Relaxed structures: Ta2Cr3Ru

In Ta2Cr3Ru, every Ta atom was replaced by V or Nb. Each began in the structure of Ta2Cr3Ru, and the atoms and the lattice relaxed within its symmetry.

Ta2Cr3Ru (R-3m), relaxed in MS0 (VASP):
{"group": "R-3m", "cell": {"a": 4.796, "c": 12.477}, "sites": [["Cr", "9d", 0, 0.5, 0.5], ["Ru", "3a", 0, 0, 0], ["Ta", "6c", 0, 0, 0.3776]]}

V2Cr3Ru (R-3m), spin-polarized, relaxed in PBEsol (GPAW):
{"group": "R-3m", "cell": {"a": 4.675, "c": 12.062}, "sites": [["Cr", "9d", 0, 0.5, 0.5], ["Ru", "3a", 0, 0, 0], ["V", "6c", 0, 0, 0.3741]]}

V2Cr3Ru (R-3m), spin-polarized, relaxed in MS0 (VASP):
{"group": "R-3m", "cell": {"a": 4.657, "c": 12.236}, "sites": [["Cr", "9d", 0, 0.5, 0.5], ["Ru", "3a", 0, 0, 0], ["V", "6c", 0, 0, 0.3748]]}

Nb2Cr3Ru (R-3m), relaxed in PBEsol (GPAW):
{"group": "R-3m", "cell": {"a": 4.829, "c": 12.38}, "sites": [["Cr", "9d", 0, 0.5, 0.5], ["Nb", "6c", 0, 0, 0.3759], ["Ru", "3a", 0, 0, 0]]}

Nb2Cr3Ru (R-3m), relaxed in MS0 (VASP):
{"group": "R-3m", "cell": {"a": 4.826, "c": 12.453}, "sites": [["Cr", "9d", 0, 0.5, 0.5], ["Nb", "6c", 0, 0, 0.3764], ["Ru", "3a", 0, 0, 0]]}

V2Cr3Ru (R-3m), held on the lattice of Ta2Cr3Ru, spin-polarized, relaxed in r2SCAN (VASP):
{"group": "R-3m", "cell": {"a": 4.832, "c": 12.488}, "sites": [["Cr", "9d", 0, 0.5, 0.5], ["Ru", "3a", 0, 0, 0], ["V", "6c", 0, 0, 0.376]]}

V2Cr3Ru (R-3m), held on the lattice of Ta2Cr3Ru, spin-polarized, relaxed in PBEsol (GPAW):
{"group": "R-3m", "cell": {"a": 4.822, "c": 12.385}, "sites": [["Cr", "9d", 0, 0.5, 0.5], ["Ru", "3a", 0, 0, 0], ["V", "6c", 0, 0, 0.3748]]}

V2Cr3Ru (R-3m), held on the lattice of Ta2Cr3Ru, spin-polarized, relaxed in MS0 (VASP):
{"group": "R-3m", "cell": {"a": 4.797, "c": 12.474}, "sites": [["Cr", "9d", 0, 0.5, 0.5], ["Ru", "3a", 0, 0, 0], ["V", "6c", 0, 0, 0.3726]]}
